Relaxed structures: Ti3MoCu2

Films of Ti3MoCu2 with (110) faces were cut to different thicknesses. Each has the bulk's composition, and bare surfaces. The in-plane lattice was held at the bulk's, and all atoms relaxed.

Ti3MoCu2 (P4/mmm), relaxed in r2SCAN+SOC:
{"group": "P4/mmm", "cell": {"a": 3.165, "c": 8.867}, "sites": [["Cu", "2h", 0.5, 0.5, 0.1584], ["Mo", "1d", 0.5, 0.5, 0.5], ["Ti", "1a", 0, 0, 0], ["Ti", "2g", 0, 0, 0.3353]]}

The (110) surface of Ti3MoCu2 (P4/mmm), 4.4 Å film, relaxed in r2SCAN:
12
Lattice="8.8592 0 0 0 4.478 0 0 0 15.2248" pbc="T T F"
Mo 4.43 0 6.542
Ti 0 2.239 6.483
Ti 3.02 2.239 6.59
Ti 5.839 2.239 6.59
Cu 1.357 0 6.701
Cu 7.502 0 6.701
Cu 1.357 2.239 8.524
Cu 7.502 2.239 8.524
Ti 3.02 0 8.634
Ti 5.839 0 8.634
Ti 0 0 8.741
Mo 4.43 2.239 8.683

The (110) surface of Ti3MoCu2 (P4/mmm), 4.4 Å film, relaxed in PBEsol:
12
Lattice="8.7669 0 0 0 4.4496 0 0 0 15.2248" pbc="T T F"
Ti 0 2.225 6.478
Mo 4.383 0 6.566
Ti 2.984 2.225 6.584
Ti 5.783 2.225 6.584
Cu 1.346 0 6.697
Cu 7.421 0 6.697
Cu 1.346 2.225 8.528
Cu 7.421 2.225 8.528
Ti 2.984 0 8.641
Ti 5.783 0 8.641
Ti 0 0 8.747
Mo 4.383 2.225 8.659

The (110) surface of Ti3MoCu2 (P4/mmm), 4.4 Å film, relaxed in r2SCAN+SOC:
12
Lattice="8.8667 0 0 0 4.4764 0 0 0 15.2248" pbc="T T F"
Mo 4.433 0 6.542
Ti 0 2.238 6.484
Ti 3.023 2.238 6.59
Ti 5.844 2.238 6.59
Cu 1.36 0 6.701
Cu 7.507 0 6.701
Cu 1.36 2.238 8.523
Cu 7.507 2.238 8.523
Ti 3.023 0 8.635
Ti 5.844 0 8.635
Ti 0 0 8.74
Mo 4.433 2.238 8.683

The (110) surface of Ti3MoCu2 (P4/mmm), 6.7 Å film, relaxed in r2SCAN:
18
Lattice="8.8592 0 0 0 4.478 0 0 0 17.4495" pbc="T T F"
Mo 4.43 0 6.515
Cu 1.422 0 6.638
Cu 7.437 0 6.638
Ti 0 2.239 6.559
Ti 3.005 2.239 6.551
Ti 5.854 2.239 6.551
Ti 0 0 8.725
Ti 2.979 0 8.725
Ti 5.88 0 8.725
Cu 1.421 2.239 8.725
Mo 4.43 2.239 8.725
Cu 7.438 2.239 8.725
Cu 1.422 0 10.812
Cu 7.437 0 10.812
Mo 4.43 0 10.934
Ti 0 2.239 10.891
Ti 3.005 2.239 10.899
Ti 5.854 2.239 10.899

The (110) surface of Ti3MoCu2 (P4/mmm), 6.7 Å film, relaxed in PBEsol:
18
Lattice="8.7669 0 0 0 4.4496 0 0 0 17.4495" pbc="T T F"
Mo 4.383 0 6.549
Cu 1.404 0 6.638
Cu 7.363 0 6.638
Ti 0 2.225 6.553
Ti 2.973 2.225 6.556
Ti 5.794 2.225 6.556
Ti 0 0 8.725
Ti 2.942 0 8.725
Ti 5.825 0 8.725
Cu 1.4 2.225 8.725
Mo 4.383 2.225 8.725
Cu 7.367 2.225 8.725
Cu 1.404 0 10.812
Cu 7.363 0 10.812
Mo 4.383 0 10.901
Ti 0 2.225 10.896
Ti 2.973 2.225 10.894
Ti 5.794 2.225 10.894

The (110) surface of Ti3MoCu2 (P4/mmm), 6.7 Å film, relaxed in r2SCAN+SOC:
18
Lattice="8.8667 0 0 0 4.4764 0 0 0 17.4495" pbc="T T F"
Mo 4.433 0 6.515
Cu 1.424 0 6.638
Cu 7.443 0 6.638
Ti 0 2.238 6.56
Ti 3.007 2.238 6.55
Ti 5.86 2.238 6.55
Ti 0 0 8.725
Ti 2.982 0 8.725
Ti 5.885 0 8.725
Cu 1.427 2.238 8.725
Mo 4.433 2.238 8.725
Cu 7.44 2.238 8.725
Cu 1.424 0 10.811
Cu 7.443 0 10.811
Mo 4.433 0 10.935
Ti 0 2.238 10.889
Ti 3.007 2.238 10.899
Ti 5.86 2.238 10.899

The (110) surface of Ti3MoCu2 (P4/mmm), 8.9 Å film, relaxed in r2SCAN:
24
Lattice="8.8592 0 0 0 4.478 0 0 0 19.6743" pbc="T T F"
Mo 4.43 0 6.499
Ti 0 2.239 6.527
Ti 3.014 2.239 6.543
Ti 5.845 2.239 6.543
Cu 1.392 0 6.662
Cu 7.467 0 6.662
Cu 1.412 2.239 8.63
Cu 7.447 2.239 8.63
Ti 2.977 0 8.705
Ti 5.882 0 8.705
Mo 4.43 2.239 8.709
Ti 0 0 8.759
Ti 0 2.239 10.915
Cu 1.412 0 11.044
Mo 4.43 0 10.965
Cu 7.447 0 11.044
Ti 2.977 2.239 10.969
Ti 5.882 2.239 10.969
Cu 1.392 2.239 13.012
Cu 7.467 2.239 13.012
Ti 0 0 13.147
Ti 3.014 0 13.131
Ti 5.845 0 13.131
Mo 4.43 2.239 13.175

The (110) surface of Ti3MoCu2 (P4/mmm), 8.9 Å film, relaxed in PBEsol:
24
Lattice="8.7669 0 0 0 4.4496 0 0 0 19.6743" pbc="T T F"
Mo 4.383 0 6.549
Ti 0 2.225 6.524
Ti 2.984 2.225 6.55
Ti 5.783 2.225 6.55
Cu 1.382 0 6.674
Cu 7.385 0 6.674
Cu 1.396 2.225 8.632
Cu 7.371 2.225 8.632
Ti 2.943 0 8.722
Ti 5.824 0 8.722
Mo 4.383 2.225 8.719
Ti 0 0 8.772
Ti 0 2.225 10.902
Cu 1.396 0 11.042
Mo 4.383 0 10.955
Cu 7.371 0 11.042
Ti 2.943 2.225 10.953
Ti 5.824 2.225 10.953
Cu 1.382 2.225 13.001
Cu 7.385 2.225 13.001
Ti 0 0 13.15
Ti 2.984 0 13.125
Ti 5.783 0 13.125
Mo 4.383 2.225 13.125

The (110) surface of Ti3MoCu2 (P4/mmm), 8.9 Å film, relaxed in r2SCAN+SOC:
24
Lattice="8.8667 0 0 0 4.4764 0 0 0 19.6743" pbc="T T F"
Mo 4.433 0 6.501
Ti 0 2.238 6.529
Ti 3.016 2.238 6.543
Ti 5.85 2.238 6.543
Cu 1.394 0 6.664
Cu 7.473 0 6.664
Cu 1.416 2.238 8.63
Cu 7.451 2.238 8.63
Ti 2.979 0 8.706
Ti 5.888 0 8.706
Mo 4.433 2.238 8.71
Ti 0 0 8.761
Ti 0 2.238 10.913
Cu 1.416 0 11.044
Mo 4.433 0 10.965
Cu 7.451 0 11.044
Ti 2.979 2.238 10.968
Ti 5.888 2.238 10.968
Cu 1.394 2.238 13.011
Cu 7.473 2.238 13.011
Ti 0 0 13.146
Ti 3.016 0 13.131
Ti 5.85 0 13.131
Mo 4.433 2.238 13.173
